Computed properties of La2NiPtCu4 (Pm)

This crystal was modelled from BaNiCu2 (R3m) by replacing Ba by La, then making a 1 + 1 superlattice of Ni and Pt (11-20) planes.

Method
r2SCAN: meta-GGA DFT (VASP), gave the structure
HSE06: hybrid DFT (VASP), at the r2SCAN geometry
PBEsol: plane-wave DFT (VASP), relaxed for itself
PET-OMat-S: machine-learned potential, relaxed for itself

Computing times, on virtual CPUs of a shared Intel Xeon server
Method | k-points | One run
r2SCAN (VASP) | 9×8×6 | 5.8 min on 16 CPUs
PBEsol (VASP) | 9×8×6 | 2.6 min on 8 CPUs
OFR2 (VASP) | 9×8×6 | 4.7 min on 16 CPUs
HSE06 (VASP) | 8×8×6 | 2.2 h on 16 CPUs
PET-OMat-S | n/a | under 1 s on 1 CPU
One run is the wall time to compute the 8-atom cell from scratch, at fixed geometry with those k-points, plus any analysis of its bands, orbitals and charges, which differs between methods. HSE06 (VASP) takes its exact exchange from every second k-point along each axis.

The properties listed below are for a state with no moment on Ni. HSE06 tends to make a metal's bands too wide and its moments too large, so a GGA is often nearer to measurement. The density of states is a broadened average over interpolated bands, and can be 20% or more from the value at the Fermi level itself.

Structure
Monoclinic, Pm (No. 6), with a = 5.442 Å, b = 4.215 Å, c = 6.898 Å, β = 108.4°
Pt 1a (0.586, 0, 0.208)
Ni 1b (0.109, 1/2, 0.695)
Cu 1a (0.998, 0, 0.513), 1b (0.499, 1/2, 0.988), 1a (0.394, 0, 0.797), 1b (0.901, 1/2, 0.307)
La 1a (0.004, 0, 0.997), 1b (0.498, 1/2, 0.500)

Properties
Formation energy (eV/atom): r2SCAN gives −0.371, PBEsol gives −0.318, PET-OMat-S gives −0.357
Volume per atom (Å³): r2SCAN gives 18.77, PBEsol gives 18.22, PET-OMat-S gives 19.00
Bulk modulus (GPa): PET-OMat-S gives 82
Density of states within 0.4 eV of E_F (states/eV per atom): r2SCAN gives 0.49, HSE06 gives 0.38, PBEsol gives 0.52

It has no band gap in r2SCAN. It has none in HSE06 either.

Stability
At 0 K, PET-OMat-S finds no imaginary vibration in a supercell of 64 atoms.